Relaxed structures: Sn2SSeTe2

Biaxial strain was applied to Sn2SSeTe2 in the (0001) plane. Positive strain is tensile. The atoms and the rest of the lattice relaxed, so that the only stress is the imposed one.

Sn2SSeTe2 (P3m1), relaxed in r2SCAN+D3(BJ) (our DFT code):
{"group": "P3m1", "cell": {"a": 3.94, "c": 12.504}, "sites": [["S", "1a", 0, 0, 0.2503], ["Se", "1b", "1/3", "2/3", 0.7532], ["Sn", "1a", 0, 0, 0.6285], ["Sn", "1b", "1/3", "2/3", 0.1379], ["Te", "1c", "2/3", "1/3", 0.4849], ["Te", "1c", "2/3", "1/3", 0.9951]]}

Sn2SSeTe2 (P3m1), relaxed in optB86b-vdW (VASP):
{"group": "P3m1", "cell": {"a": 3.978, "c": 12.0}, "sites": [["S", "1a", 0, 0, 0.2591], ["Se", "1b", "1/3", "2/3", 0.7611], ["Sn", "1a", 0, 0, 0.6285], ["Sn", "1b", "1/3", "2/3", 0.1394], ["Te", "1c", "2/3", "1/3", 0.4753], ["Te", "1c", "2/3", "1/3", 0.9865]]}

Sn2SSeTe2 (P3m1), relaxed in r2SCAN+rVV10 (VASP):
{"group": "P3m1", "cell": {"a": 3.941, "c": 12.521}, "sites": [["S", "1a", 0, 0, 0.2505], ["Se", "1b", "1/3", "2/3", 0.7532], ["Sn", "1a", 0, 0, 0.6285], ["Sn", "1b", "1/3", "2/3", 0.138], ["Te", "1c", "2/3", "1/3", 0.4846], ["Te", "1c", "2/3", "1/3", 0.9951]]}

Sn2SSeTe2 (P3m1), relaxed in HSE06+D3(BJ) (our DFT code):
{"group": "P3m1", "cell": {"a": 3.89, "c": 11.932}, "sites": [["S", "1a", 0, 0, 0.2546], ["Se", "1b", "1/3", "2/3", 0.7587], ["Sn", "1a", 0, 0, 0.6289], ["Sn", "1b", "1/3", "2/3", 0.1381], ["Te", "1c", "2/3", "1/3", 0.48], ["Te", "1c", "2/3", "1/3", 0.9896]]}

Sn2SSeTe2 (P3m1), -2% biaxial strain in the (0001) plane, relaxed in r2SCAN+D3(BJ) (our DFT code):
{"group": "P3m1", "cell": {"a": 3.861, "c": 12.803}, "sites": [["S", "1a", 0, 0, 0.2493], ["Se", "1b", "1/3", "2/3", 0.7524], ["Sn", "1a", 0, 0, 0.6291], ["Sn", "1b", "1/3", "2/3", 0.1381], ["Te", "1c", "2/3", "1/3", 0.4856], ["Te", "1c", "2/3", "1/3", 0.9955]]}

Sn2SSeTe2 (P3m1), -2% biaxial strain in the (0001) plane, relaxed in rVV10 (our DFT code):
{"group": "P3m1", "cell": {"a": 3.999, "c": 12.321}, "sites": [["S", "1a", 0, 0, 0.2582], ["Se", "1b", "1/3", "2/3", 0.7605], ["Sn", "1a", 0, 0, 0.6291], ["Sn", "1b", "1/3", "2/3", 0.14], ["Te", "1c", "2/3", "1/3", 0.4756], ["Te", "1c", "2/3", "1/3", 0.9867]]}

Sn2SSeTe2 (P3m1), -2% biaxial strain in the (0001) plane, relaxed in optB86b-vdW (VASP):
{"group": "P3m1", "cell": {"a": 3.894, "c": 12.484}, "sites": [["S", "1a", 0, 0, 0.2557], ["Se", "1b", "1/3", "2/3", 0.7585], ["Sn", "1a", 0, 0, 0.6295], ["Sn", "1b", "1/3", "2/3", 0.1394], ["Te", "1c", "2/3", "1/3", 0.4782], ["Te", "1c", "2/3", "1/3", 0.9886]]}

Sn2SSeTe2 (P3m1), -2% biaxial strain in the (0001) plane, relaxed in r2SCAN+rVV10 (VASP):
{"group": "P3m1", "cell": {"a": 3.861, "c": 12.845}, "sites": [["S", "1a", 0, 0, 0.2494], ["Se", "1b", "1/3", "2/3", 0.7522], ["Sn", "1a", 0, 0, 0.6291], ["Sn", "1b", "1/3", "2/3", 0.1383], ["Te", "1c", "2/3", "1/3", 0.4854], ["Te", "1c", "2/3", "1/3", 0.9956]]}

Sn2SSeTe2 (P3m1), -2% biaxial strain in the (0001) plane, relaxed in HSE06+D3(BJ) (our DFT code):
{"group": "P3m1", "cell": {"a": 3.812, "c": 12.156}, "sites": [["S", "1a", 0, 0, 0.2545], ["Se", "1b", "1/3", "2/3", 0.7587], ["Sn", "1a", 0, 0, 0.6293], ["Sn", "1b", "1/3", "2/3", 0.1379], ["Te", "1c", "2/3", "1/3", 0.4802], ["Te", "1c", "2/3", "1/3", 0.9894]]}

Sn2SSeTe2 (P3m1), -1% biaxial strain in the (0001) plane, relaxed in r2SCAN+D3(BJ) (our DFT code):
{"group": "P3m1", "cell": {"a": 3.9, "c": 12.65}, "sites": [["S", "1a", 0, 0, 0.2499], ["Se", "1b", "1/3", "2/3", 0.7527], ["Sn", "1a", 0, 0, 0.6287], ["Sn", "1b", "1/3", "2/3", 0.138], ["Te", "1c", "2/3", "1/3", 0.4852], ["Te", "1c", "2/3", "1/3", 0.9955]]}

Sn2SSeTe2 (P3m1), -1% biaxial strain in the (0001) plane, relaxed in rVV10 (our DFT code) (doubtful: it relaxed to a cell whose proportions differ from the given one's by over 8%):
{"group": "P3m1", "cell": {"a": 4.039, "c": 12.083}, "sites": [["S", "1a", 0, 0, 0.2599], ["Se", "1b", "1/3", "2/3", 0.762], ["Sn", "1a", 0, 0, 0.6286], ["Sn", "1b", "1/3", "2/3", 0.1398], ["Te", "1c", "2/3", "1/3", 0.4742], ["Te", "1c", "2/3", "1/3", 0.9855]]}

Sn2SSeTe2 (P3m1), -1% biaxial strain in the (0001) plane, relaxed in optB86b-vdW (VASP):
{"group": "P3m1", "cell": {"a": 3.933, "c": 12.282}, "sites": [["S", "1a", 0, 0, 0.2569], ["Se", "1b", "1/3", "2/3", 0.7595], ["Sn", "1a", 0, 0, 0.6291], ["Sn", "1b", "1/3", "2/3", 0.1394], ["Te", "1c", "2/3", "1/3", 0.4772], ["Te", "1c", "2/3", "1/3", 0.988]]}

Sn2SSeTe2 (P3m1), -1% biaxial strain in the (0001) plane, relaxed in r2SCAN+rVV10 (VASP):
{"group": "P3m1", "cell": {"a": 3.901, "c": 12.679}, "sites": [["S", "1a", 0, 0, 0.25], ["Se", "1b", "1/3", "2/3", 0.7527], ["Sn", "1a", 0, 0, 0.6288], ["Sn", "1b", "1/3", "2/3", 0.1381], ["Te", "1c", "2/3", "1/3", 0.485], ["Te", "1c", "2/3", "1/3", 0.9955]]}

Sn2SSeTe2 (P3m1), -1% biaxial strain in the (0001) plane, relaxed in HSE06+D3(BJ) (our DFT code):
{"group": "P3m1", "cell": {"a": 3.851, "c": 12.05}, "sites": [["S", "1a", 0, 0, 0.2545], ["Se", "1b", "1/3", "2/3", 0.7586], ["Sn", "1a", 0, 0, 0.629], ["Sn", "1b", "1/3", "2/3", 0.138], ["Te", "1c", "2/3", "1/3", 0.4802], ["Te", "1c", "2/3", "1/3", 0.9896]]}

Sn2SSeTe2 (P3m1), +1% biaxial strain in the (0001) plane, relaxed in r2SCAN+D3(BJ) (our DFT code):
{"group": "P3m1", "cell": {"a": 3.979, "c": 12.355}, "sites": [["S", "1a", 0, 0, 0.2509], ["Se", "1b", "1/3", "2/3", 0.7535], ["Sn", "1a", 0, 0, 0.6283], ["Sn", "1b", "1/3", "2/3", 0.1381], ["Te", "1c", "2/3", "1/3", 0.4844], ["Te", "1c", "2/3", "1/3", 0.9948]]}

Sn2SSeTe2 (P3m1), +1% biaxial strain in the (0001) plane, relaxed in rVV10 (our DFT code) (doubtful: it relaxed to a cell whose proportions differ from the given one's by over 8%):
{"group": "P3m1", "cell": {"a": 4.121, "c": 11.705}, "sites": [["S", "1a", 0, 0, 0.2624], ["Se", "1b", "1/3", "2/3", 0.7643], ["Sn", "1a", 0, 0, 0.6281], ["Sn", "1b", "1/3", "2/3", 0.1398], ["Te", "1c", "2/3", "1/3", 0.472], ["Te", "1c", "2/3", "1/3", 0.9834]]}

Sn2SSeTe2 (P3m1), +1% biaxial strain in the (0001) plane, relaxed in optB86b-vdW (VASP):
{"group": "P3m1", "cell": {"a": 4.013, "c": 11.807}, "sites": [["S", "1a", 0, 0, 0.2605], ["Se", "1b", "1/3", "2/3", 0.7622], ["Sn", "1a", 0, 0, 0.6282], ["Sn", "1b", "1/3", "2/3", 0.1396], ["Te", "1c", "2/3", "1/3", 0.4739], ["Te", "1c", "2/3", "1/3", 0.9856]]}

Sn2SSeTe2 (P3m1), +1% biaxial strain in the (0001) plane, relaxed in r2SCAN+rVV10 (VASP):
{"group": "P3m1", "cell": {"a": 3.98, "c": 12.382}, "sites": [["S", "1a", 0, 0, 0.2509], ["Se", "1b", "1/3", "2/3", 0.7536], ["Sn", "1a", 0, 0, 0.6284], ["Sn", "1b", "1/3", "2/3", 0.1381], ["Te", "1c", "2/3", "1/3", 0.4841], ["Te", "1c", "2/3", "1/3", 0.9949]]}

Sn2SSeTe2 (P3m1), +1% biaxial strain in the (0001) plane, relaxed in HSE06+D3(BJ) (our DFT code):
{"group": "P3m1", "cell": {"a": 3.929, "c": 11.798}, "sites": [["S", "1a", 0, 0, 0.2549], ["Se", "1b", "1/3", "2/3", 0.7591], ["Sn", "1a", 0, 0, 0.6287], ["Sn", "1b", "1/3", "2/3", 0.1381], ["Te", "1c", "2/3", "1/3", 0.4799], ["Te", "1c", "2/3", "1/3", 0.9893]]}

Sn2SSeTe2 (P3m1), +2% biaxial strain in the (0001) plane, relaxed in r2SCAN+D3(BJ) (our DFT code):
{"group": "P3m1", "cell": {"a": 4.018, "c": 12.191}, "sites": [["S", "1a", 0, 0, 0.2516], ["Se", "1b", "1/3", "2/3", 0.7542], ["Sn", "1a", 0, 0, 0.628], ["Sn", "1b", "1/3", "2/3", 0.1382], ["Te", "1c", "2/3", "1/3", 0.4837], ["Te", "1c", "2/3", "1/3", 0.9944]]}

Sn2SSeTe2 (P3m1), +2% biaxial strain in the (0001) plane, relaxed in rVV10 (our DFT code) (doubtful: it relaxed to a cell whose proportions differ from the given one's by over 8%):
{"group": "P3m1", "cell": {"a": 4.162, "c": 11.543}, "sites": [["S", "1a", 0, 0, 0.2632], ["Se", "1b", "1/3", "2/3", 0.7656], ["Sn", "1a", 0, 0, 0.6284], ["Sn", "1b", "1/3", "2/3", 0.1399], ["Te", "1c", "2/3", "1/3", 0.471], ["Te", "1c", "2/3", "1/3", 0.9819]]}

Sn2SSeTe2 (P3m1), +2% biaxial strain in the (0001) plane, relaxed in optB86b-vdW (VASP):
{"group": "P3m1", "cell": {"a": 4.053, "c": 11.614}, "sites": [["S", "1a", 0, 0, 0.2617], ["Se", "1b", "1/3", "2/3", 0.7634], ["Sn", "1a", 0, 0, 0.628], ["Sn", "1b", "1/3", "2/3", 0.1398], ["Te", "1c", "2/3", "1/3", 0.4727], ["Te", "1c", "2/3", "1/3", 0.9844]]}

Sn2SSeTe2 (P3m1), +2% biaxial strain in the (0001) plane, relaxed in r2SCAN+rVV10 (VASP):
{"group": "P3m1", "cell": {"a": 4.019, "c": 12.193}, "sites": [["S", "1a", 0, 0, 0.2519], ["Se", "1b", "1/3", "2/3", 0.7544], ["Sn", "1a", 0, 0, 0.6281], ["Sn", "1b", "1/3", "2/3", 0.1383], ["Te", "1c", "2/3", "1/3", 0.4832], ["Te", "1c", "2/3", "1/3", 0.9942]]}

Sn2SSeTe2 (P3m1), +2% biaxial strain in the (0001) plane, relaxed in HSE06+D3(BJ) (our DFT code):
{"group": "P3m1", "cell": {"a": 3.968, "c": 11.646}, "sites": [["S", "1a", 0, 0, 0.2555], ["Se", "1b", "1/3", "2/3", 0.7595], ["Sn", "1a", 0, 0, 0.6285], ["Sn", "1b", "1/3", "2/3", 0.1384], ["Te", "1c", "2/3", "1/3", 0.4791], ["Te", "1c", "2/3", "1/3", 0.9891]]}

Sn2SSeTe2 (P3m1), +2% biaxial strain in the (0001) plane, other dimensions held, relaxed in r2SCAN+D3(BJ) (our DFT code):
{"group": "P3m1", "cell": {"a": 4.018, "c": 12.506}, "sites": [["S", "1a", 0, 0, 0.2483], ["Se", "1b", "1/3", "2/3", 0.7515], ["Sn", "1a", 0, 0, 0.6283], ["Sn", "1b", "1/3", "2/3", 0.1376], ["Te", "1c", "2/3", "1/3", 0.4872], ["Te", "1c", "2/3", "1/3", 0.9972]]}

Sn2SSeTe2 (P3m1), +2% biaxial strain in the (0001) plane, other dimensions held, relaxed in rVV10 (our DFT code) (doubtful: it relaxed to a cell whose proportions differ from the given one's by over 8%):
{"group": "P3m1", "cell": {"a": 4.162, "c": 11.879}, "sites": [["S", "1a", 0, 0, 0.2599], ["Se", "1b", "1/3", "2/3", 0.762], ["Sn", "1a", 0, 0, 0.628], ["Sn", "1b", "1/3", "2/3", 0.1394], ["Te", "1c", "2/3", "1/3", 0.4747], ["Te", "1c", "2/3", "1/3", 0.986]]}

Sn2SSeTe2 (P3m1), +2% biaxial strain in the (0001) plane, other dimensions held, relaxed in optB86b-vdW (VASP):
{"group": "P3m1", "cell": {"a": 4.053, "c": 12.04}, "sites": [["S", "1a", 0, 0, 0.2571], ["Se", "1b", "1/3", "2/3", 0.759], ["Sn", "1a", 0, 0, 0.628], ["Sn", "1b", "1/3", "2/3", 0.1391], ["Te", "1c", "2/3", "1/3", 0.4776], ["Te", "1c", "2/3", "1/3", 0.9892]]}

Sn2SSeTe2 (P3m1), +2% biaxial strain in the (0001) plane, other dimensions held, relaxed in r2SCAN+rVV10 (VASP):
{"group": "P3m1", "cell": {"a": 4.019, "c": 12.52}, "sites": [["S", "1a", 0, 0, 0.2485], ["Se", "1b", "1/3", "2/3", 0.7515], ["Sn", "1a", 0, 0, 0.6283], ["Sn", "1b", "1/3", "2/3", 0.1377], ["Te", "1c", "2/3", "1/3", 0.4868], ["Te", "1c", "2/3", "1/3", 0.9972]]}

Sn2SSeTe2 (P3m1), +2% biaxial strain in the (0001) plane, other dimensions held, relaxed in HSE06+D3(BJ) (our DFT code):
{"group": "P3m1", "cell": {"a": 3.968, "c": 11.926}, "sites": [["S", "1a", 0, 0, 0.2522], ["Se", "1b", "1/3", "2/3", 0.7572], ["Sn", "1a", 0, 0, 0.629], ["Sn", "1b", "1/3", "2/3", 0.1376], ["Te", "1c", "2/3", "1/3", 0.4826], ["Te", "1c", "2/3", "1/3", 0.9914]]}
